Relaxed structures: Ni5Cu2Au2

Biaxial strain was applied to Ni5Cu2Au2 in the (001) plane. Positive strain is tensile. Indices refer to the conventional cell of the ordered crystal (Immm). On the tetragonal axes of the simpler crystal in which Au and Cu aren't told apart, (001) is of the type {100}. The atoms and the rest of the lattice relaxed, so that the only stress is the imposed one.

Ni5Cu2Au2 (Immm), -2% biaxial strain in the (001) plane, spin-polarized, relaxed in PBEsol (VASP):
{"group": "Immm", "cell": {"a": 3.53, "b": 7.574, "c": 7.993}, "sites": [["Au", "4i", 0, 0, 0.3257], ["Cu", "4g", 0, 0.3223, 0], ["Ni", "2a", 0, 0, 0], ["Ni", "8l", 0, 0.3364, 0.3443]]}

Ni5Cu2Au2 (Immm), -1% biaxial strain in the (001) plane, spin-polarized, relaxed in PBEsol (VASP):
{"group": "Immm", "cell": {"a": 3.566, "b": 7.652, "c": 7.899}, "sites": [["Au", "4i", 0, 0, 0.3258], ["Cu", "4g", 0, 0.3212, 0], ["Ni", "2a", 0, 0, 0], ["Ni", "8l", 0, 0.3361, 0.3434]]}

Ni5Cu2Au2 (Immm), +1% biaxial strain in the (001) plane, spin-polarized, relaxed in PBEsol (VASP):
{"group": "Immm", "cell": {"a": 3.638, "b": 7.75, "c": 7.806}, "sites": [["Au", "4g", 0, 0.3259, 0], ["Cu", "4i", 0, 0, 0.3193], ["Ni", "2a", 0, 0, 0], ["Ni", "8l", 0, 0.342, 0.3357]]}

Ni5Cu2Au2 (Immm), +2% biaxial strain in the (001) plane, spin-polarized, relaxed in PBEsol (VASP):
{"group": "Immm", "cell": {"a": 3.674, "b": 7.691, "c": 7.883}, "sites": [["Au", "4g", 0, 0.3258, 0], ["Cu", "4i", 0, 0, 0.3184], ["Ni", "2a", 0, 0, 0], ["Ni", "8l", 0, 0.3414, 0.3356]]}

Ni5Cu2Au2 (Immm), +2% biaxial strain in the (001) plane, other dimensions held, spin-polarized, relaxed in PBEsol (VASP):
{"group": "Immm", "cell": {"a": 3.674, "b": 7.819, "c": 7.883}, "sites": [["Au", "4g", 0, 0.3258, 0], ["Cu", "4i", 0, 0, 0.3191], ["Ni", "2a", 0, 0, 0], ["Ni", "8l", 0, 0.3423, 0.3361]]}
